Computed properties of Nb6AgAu3 (Amm2)

This crystal was built from Nb3Ag2 (I4/mmm) by replacing 75% of the Ag by Hg in an ordered pattern, then replacing Hg by Au.

How was it computed?
The geometry is from r2SCAN (our DFT code, 500 eV cutoff) under symmetry constraints. Values from the hybrid HSE06 (our DFT code) and PBEsol (our DFT code) follow a separate relaxation.

Computing times, on virtual CPUs of a shared AMD EPYC server
Method | k-points | One run
r2SCAN (our DFT code) | 6×6×6 | 1.7 min on 1 CPU
PBEsol (our DFT code) | 6×6×6 | 80 s on 1 CPU
r2SCAN-L (VASP) | 6×6×6 | not given
r2SCAN+SOC (our DFT code) | 6×6×6 | 2.7 min on 2 CPUs
HSE06 (our DFT code) | 6×6×6 | 94 s on 8 CPUs
HSEsol+SOC (our DFT code) | 6×6×6 | 6.8 min on 16 CPUs
One run is the wall time to compute the 10-atom cell from scratch, at fixed geometry with those k-points, plus any analysis of its bands, orbitals and charges, which differs between methods.

HSE06 tends to make a metal's bands too wide and its moments too large, so a GGA is often nearer to measurement. The density of states is a broadened average over interpolated bands, and can be 20% or more from the value at the Fermi level itself.

Where are the atoms?
The crystal is orthorhombic (Amm2). Its primitive cell in extended XYZ format, in Å:
10
Lattice="-3.3885 3.3885 0 -3.3893 -3.3893 0 -1.6947 -1.6947 7.6947" pbc="T T T"
Nb -3.389 -3.389 0.01
Nb -5.084 -1.695 7.681
Nb -3.389 -3.389 6.167
Nb -3.389 0 6.177
Nb -5.084 -1.695 1.514
Nb -1.695 -1.695 1.559
Au -3.389 -3.389 3.079
Au -3.389 0 3.068
Au -1.695 -1.695 4.642
Ag -5.084 -1.695 4.577

What is known of its stability?
At 0 K, PBEsol finds no imaginary vibration at the zone centre.

What does the calculation predict?
Property | r2SCAN | HSE06 | PBEsol
Formation energy (eV/atom) | −0.128 | −0.117 | −0.127
Volume per atom (Å³) | 17.67 | 17.54 | 17.24
Bulk modulus (GPa) | 178 | n/a | 188
Density of states at E_F (states/eV per atom) | 0.66 | 0.51 | 0.72
Shear modulus (GPa) | 62 | n/a | 67
Debye temperature from elasticity (K) | 294 | n/a | 304

It has no band gap in r2SCAN, and the states at the Fermi level are mainly Nb d. It has none in HSE06 or HSEsol+SOC either. The machine-learned potential PET-OMat-S disagrees on the shear modulus, giving 42 GPa.